Relaxed structures: NbWS4

In a sheet of NbWS4, every S atom was replaced by O, Se or Te. Each began in the structure of NbWS4, and the atoms and the in-plane lattice relaxed within its symmetry.

A sheet of NbWO4, relaxed in PBEsol (GPAW):
6
Lattice="5.0021 0 0 0 2.8747 0 0 0 15.5592" pbc="T T F"
O 3.297 0 6.594
O 0.871 1.437 6.59
Nb 0.015 0 7.78
W 2.487 1.437 7.78
O 3.297 0 8.965
O 0.871 1.437 8.97

A sheet of NbWO4, relaxed in PBE (CP2K):
6
Lattice="5.0586 0 0 0 2.9057 0 0 0 15.5592" pbc="T T F"
O 3.313 0 6.592
O 0.903 1.453 6.578
Nb 0.016 0 7.78
W 2.513 1.453 7.78
O 3.313 0 8.968
O 0.903 1.453 8.981

A sheet of NbWSe4, relaxed in PBEsol (GPAW):
6
Lattice="5.8032 0 0 0 3.353 0 0 0 16.3063" pbc="T T F"
Se 3.848 0 6.521
Se 0.987 1.677 6.451
Nb 0.056 0 8.153
W 2.848 1.677 8.153
Se 3.848 0 9.785
Se 0.987 1.677 9.855

A sheet of NbWTe4, relaxed in PBEsol (GPAW):
6
Lattice="6.1149 0 0 0 3.528 0 0 0 16.6026" pbc="T T F"
Te 1.038 1.764 6.387
Te 4.06 0 6.535
Nb 0.102 0 8.301
W 2.95 1.764 8.301
Te 4.06 0 10.068
Te 1.038 1.764 10.215

A sheet of NbWTe4, relaxed in PBE (CP2K):
6
Lattice="6.2725 0 0 0 3.6201 0 0 0 16.6026" pbc="T T F"
Te 1.068 1.81 6.379
Te 4.16 0 6.529
Nb 0.107 0 8.301
W 3.027 1.81 8.301
Te 4.16 0 10.074
Te 1.068 1.81 10.224

A sheet of NbWSe4, held on the lattice of NbWS4, relaxed in PBEsol (GPAW):
6
Lattice="5.6156 0 0 0 3.2334 0 0 0 16.1476" pbc="T T F"
Se 0.954 1.617 6.307
Se 3.728 0 6.395
Nb 0.056 0 8.073
W 2.748 1.617 8.073
Se 3.728 0 9.75
Se 0.954 1.617 9.838

A sheet of NbWSe4, held on the lattice of NbWS4, relaxed in PBE (CP2K):
6
Lattice="5.6886 0 0 0 3.2743 0 0 0 16.1476" pbc="T T F"
Se 0.972 1.637 6.293
Se 3.77 0 6.388
Nb 0.06 0 8.073
W 2.781 1.637 8.073
Se 3.77 0 9.757
Se 0.972 1.637 9.853
